Relaxed structures: TiAl8

In TiAl8, every Ti atom was replaced by Nb or Ta. Each began in the structure of TiAl8, and the atoms and the lattice relaxed within its symmetry.

TiAl8 (I4/mmm), relaxed in PBEsol (our DFT code):
{"group": "I4/mmm", "cell": {"a": 8.629, "c": 3.881}, "sites": [["Al", "8h", 0.1631, 0.1631, 0.5], ["Al", "8i", 0, 0.3299, 0], ["Ti", "2a", 0, 0, 0]]}

TiAl8 (I4/mmm), relaxed in optB86b-vdW (VASP):
{"group": "I4/mmm", "cell": {"a": 8.666, "c": 3.9}, "sites": [["Al", "8h", 0.1631, 0.1631, 0.5], ["Al", "8i", 0, 0.33, 0], ["Ti", "2a", 0, 0, 0]]}

TiAl8 (I4/mmm), relaxed in optPBE-vdW (VASP):
{"group": "I4/mmm", "cell": {"a": 8.72, "c": 3.918}, "sites": [["Al", "8h", 0.1631, 0.1631, 0.5], ["Al", "8i", 0, 0.3299, 0], ["Ti", "2a", 0, 0, 0]]}

TiAl8 (I4/mmm), relaxed in MS2 (GPAW):
{"group": "I4/mmm", "cell": {"a": 8.641, "c": 3.898}, "sites": [["Al", "8h", 0.1628, 0.1628, 0.5], ["Al", "8i", 0, 0.3293, 0], ["Ti", "2a", 0, 0, 0]]}

TiAl8 (I4/mmm), relaxed in HISS+SOC (our DFT code):
{"group": "I4/mmm", "cell": {"a": 8.606, "c": 3.896}, "sites": [["Al", "8h", 0.1623, 0.1623, 0.5], ["Al", "8i", 0, 0.3296, 0], ["Ti", "2a", 0, 0, 0]]}

TiAl8 (I4/mmm), relaxed in HSE06 (our DFT code):
{"group": "I4/mmm", "cell": {"a": 8.645, "c": 3.9}, "sites": [["Al", "8h", 0.1624, 0.1624, 0.5], ["Al", "8i", 0, 0.3295, 0], ["Ti", "2a", 0, 0, 0]]}

TiAl8 (I4/mmm), relaxed in rev-vdW-DF2 (CP2K):
{"group": "I4/mmm", "cell": {"a": 8.684, "c": 3.916}, "sites": [["Al", "8h", 0.1631, 0.1631, 0.5], ["Al", "8i", 0, 0.3298, 0], ["Ti", "2a", 0, 0, 0]]}

NbAl8 (I4/mmm), unstable to distortion according to a learned potential, relaxed in PBEsol (our DFT code):
{"group": "I4/mmm", "cell": {"a": 8.736, "c": 3.804}, "sites": [["Al", "8h", 0.1638, 0.1638, 0.5], ["Al", "8i", 0, 0.3294, 0], ["Nb", "2a", 0, 0, 0]]}

NbAl8 (I4/mmm), unstable to distortion according to a learned potential, relaxed in optB86b-vdW (VASP):
{"group": "I4/mmm", "cell": {"a": 8.782, "c": 3.822}, "sites": [["Al", "8h", 0.1639, 0.1639, 0.5], ["Al", "8i", 0, 0.3296, 0], ["Nb", "2a", 0, 0, 0]]}

NbAl8 (I4/mmm), unstable to distortion according to a learned potential, relaxed in optPBE-vdW (VASP):
{"group": "I4/mmm", "cell": {"a": 8.831, "c": 3.84}, "sites": [["Al", "8h", 0.1637, 0.1637, 0.5], ["Al", "8i", 0, 0.3294, 0], ["Nb", "2a", 0, 0, 0]]}

NbAl8 (I4/mmm), unstable to distortion according to a learned potential, relaxed in MS2 (GPAW):
{"group": "I4/mmm", "cell": {"a": 8.772, "c": 3.804}, "sites": [["Al", "8h", 0.1635, 0.1635, 0.5], ["Al", "8i", 0, 0.3289, 0], ["Nb", "2a", 0, 0, 0]]}

NbAl8 (I4/mmm), unstable to distortion according to a learned potential, relaxed in HISS+SOC (our DFT code):
{"group": "I4/mmm", "cell": {"a": 8.744, "c": 3.798}, "sites": [["Al", "8h", 0.1628, 0.1628, 0.5], ["Al", "8i", 0, 0.3285, 0], ["Nb", "2a", 0, 0, 0]]}

NbAl8 (I4/mmm), unstable to distortion according to a learned potential, relaxed in HSE06 (our DFT code):
{"group": "I4/mmm", "cell": {"a": 8.779, "c": 3.8}, "sites": [["Al", "8h", 0.1629, 0.1629, 0.5], ["Al", "8i", 0, 0.3284, 0], ["Nb", "2a", 0, 0, 0]]}

NbAl8 (I4/mmm), unstable to distortion according to a learned potential, relaxed in rev-vdW-DF2 (CP2K):
{"group": "I4/mmm", "cell": {"a": 8.809, "c": 3.829}, "sites": [["Al", "8h", 0.1638, 0.1638, 0.5], ["Al", "8i", 0, 0.3292, 0], ["Nb", "2a", 0, 0, 0]]}

TaAl8 (I4/mmm), unstable to distortion according to a learned potential, relaxed in r2SCAN (our DFT code):
{"group": "I4/mmm", "cell": {"a": 8.683, "c": 3.826}, "sites": [["Al", "8h", 0.1645, 0.1645, 0.5], ["Al", "8i", 0, 0.3298, 0], ["Ta", "2a", 0, 0, 0]]}

TaAl8 (I4/mmm), unstable to distortion according to a learned potential, relaxed in optPBE-vdW (VASP):
{"group": "I4/mmm", "cell": {"a": 8.796, "c": 3.863}, "sites": [["Al", "8h", 0.1638, 0.1638, 0.5], ["Al", "8i", 0, 0.3293, 0], ["Ta", "2a", 0, 0, 0]]}

TaAl8 (I4/mmm), unstable to distortion according to a learned potential, relaxed in MS2 (GPAW):
{"group": "I4/mmm", "cell": {"a": 8.726, "c": 3.829}, "sites": [["Al", "8h", 0.1635, 0.1635, 0.5], ["Al", "8i", 0, 0.3285, 0], ["Ta", "2a", 0, 0, 0]]}

TaAl8 (I4/mmm), unstable to distortion according to a learned potential, relaxed in HISS+SOC (our DFT code):
{"group": "I4/mmm", "cell": {"a": 8.71, "c": 3.827}, "sites": [["Al", "8h", 0.163, 0.163, 0.5], ["Al", "8i", 0, 0.3282, 0], ["Ta", "2a", 0, 0, 0]]}

TaAl8 (I4/mmm), unstable to distortion according to a learned potential, relaxed in HSE06 (our DFT code):
{"group": "I4/mmm", "cell": {"a": 8.741, "c": 3.832}, "sites": [["Al", "8h", 0.1632, 0.1632, 0.5], ["Al", "8i", 0, 0.3285, 0], ["Ta", "2a", 0, 0, 0]]}
